Relaxed structures: Co2PdPtCu4

Biaxial strain was applied to Co2PdPtCu4 in the (001) plane. Positive strain is tensile. The atoms and the rest of the lattice relaxed, so that the only stress is the imposed one.

Co2PdPtCu4 (P4mm), -0.75% biaxial strain in the (001) plane, spin-polarized, relaxed in PBE (VASP):
{"group": "P4mm", "cell": {"a": 2.663, "c": 14.293}, "sites": [["Co", "1b", 0.5, 0.5, 0.1294], ["Co", "1b", 0.5, 0.5, 0.6295], ["Cu", "1a", 0, 0, 0.2494], ["Cu", "1a", 0, 0, 0.7485], ["Cu", "1b", 0.5, 0.5, 0.3687], ["Cu", "1b", 0.5, 0.5, 0.8686], ["Pd", "1a", 0, 0, 0.5025], ["Pt", "1a", 0, 0, 0.0035]]}

Co2PdPtCu4 (P4mm), +0.75% biaxial strain in the (001) plane, spin-polarized, relaxed in PBE (VASP):
{"group": "P4mm", "cell": {"a": 2.703, "c": 13.975}, "sites": [["Co", "1b", 0.5, 0.5, 0.1299], ["Co", "1b", 0.5, 0.5, 0.6297], ["Cu", "1a", 0, 0, 0.2498], ["Cu", "1a", 0, 0, 0.7484], ["Cu", "1b", 0.5, 0.5, 0.3685], ["Cu", "1b", 0.5, 0.5, 0.8679], ["Pd", "1a", 0, 0, 0.5025], ["Pt", "1a", 0, 0, 0.0034]]}

Co2PdPtCu4 (P4mm), +1.5% biaxial strain in the (001) plane, spin-polarized, relaxed in PBE (VASP):
{"group": "P4mm", "cell": {"a": 2.723, "c": 13.811}, "sites": [["Co", "1b", 0.5, 0.5, 0.1302], ["Co", "1b", 0.5, 0.5, 0.6298], ["Cu", "1a", 0, 0, 0.25], ["Cu", "1a", 0, 0, 0.7483], ["Cu", "1b", 0.5, 0.5, 0.3683], ["Cu", "1b", 0.5, 0.5, 0.8676], ["Pd", "1a", 0, 0, 0.5025], ["Pt", "1a", 0, 0, 0.0034]]}

Co2PdPtCu4 (P4mm), +1.5% biaxial strain in the (001) plane, other dimensions held, spin-polarized, relaxed in PBE (VASP):
{"group": "P4mm", "cell": {"a": 2.723, "c": 14.134}, "sites": [["Co", "1b", 0.5, 0.5, 0.1291], ["Co", "1b", 0.5, 0.5, 0.6293], ["Cu", "1a", 0, 0, 0.2494], ["Cu", "1a", 0, 0, 0.7484], ["Cu", "1b", 0.5, 0.5, 0.3687], ["Cu", "1b", 0.5, 0.5, 0.8686], ["Pd", "1a", 0, 0, 0.5028], ["Pt", "1a", 0, 0, 0.0036]]}
